Crystal record: SnHg2ZnTe4 (R3m)

SnHg2ZnTe4 was built from CdHg2ZnTe4 (R3m; itself made from CdTe by substitution) by replacing Cd by Sn.

How was it computed?
The geometry is from r2SCAN (our DFT code, 500 eV cutoff) under symmetry constraints. Values from the hybrid HSE06 (our DFT code) and PBEsol (our DFT code) follow a separate relaxation.

Computing times, on virtual CPUs of a shared Intel Xeon server
Method | k-points | One run
r2SCAN (our DFT code) | 6×6×6 | 2 min on 2 CPUs
PBEsol (our DFT code) | 6×6×6 | 2.7 min on 1 CPU
r2SCAN+D3(BJ) (VASP) | 6×6×6 | not given
TASK (VASP) | 6×6×6 | not given
PBE0 (our DFT code) | 4×4×4 | 2.5 min on 6 CPUs
HSE06 (our DFT code) | 4×4×4 | 2.7 min on 4 CPUs
One run is the wall time to compute the 8-atom cell from scratch, at fixed geometry with those k-points, plus any analysis of its bands, orbitals and charges, which differs between methods. Semilocal runs correct the energies, forces and stresses of PBE0 (our DFT code) and HSE06 (our DFT code) for a coarse k-mesh, and a single run's time leaves them out.

A machine-learned potential finds that this structure, once disturbed, distorts and gains at least 43 meV per atom. Spin-orbit coupling is left out of the properties listed below, though the crystal holds Hg and Te. The HSE06 k-mesh is coarse, which can put its gap about 0.05 eV off.

Where are the atoms?
The crystal is trigonal (R3m). Its primitive cell in fractional coordinates:
a, b, c = 4.545, 4.545, 16.336 Å; α, β, γ = 90°, 98°, 120°
Zn 0.988 0.994 0.982
Sn 0.4939 0.7469 0.2408
Te 0.8767 0.9383 0.815
Te 0.3841 0.1921 0.5762
Te 0.8903 0.4452 0.3355
Te 0.352 0.676 0.0279
Hg 0.5037 0.2519 0.7556
Hg 0.0114 0.5057 0.517

What does the calculation predict?
Property | r2SCAN | HSE06 | PBEsol
Band gap (eV) | 0.48 | 0.78 | 0.22
Formation energy (eV/atom) | −0.201 | −0.264 | −0.127
Volume per atom (Å³) | 36.05 | 36.15 | 34.98
Harmonic-mean electron mass (m_e) | 0.102 | 0.143 | n/a
Harmonic-mean hole mass (m_e) | 0.41 | 0.41 | n/a
Highest TO phonon at Γ (cm⁻¹) | 162 | n/a | 168

In r2SCAN the gap is indirect; the valence edge is mainly Te p. PBE0 typically makes a semiconductor's gap 0.5 eV too wide. The hybrid PBE0 in our DFT code disagrees on the band gap, giving 1.37 eV.

What is known of its stability?
At 0 K, r2SCAN finds a vibration that is very soft or unstable.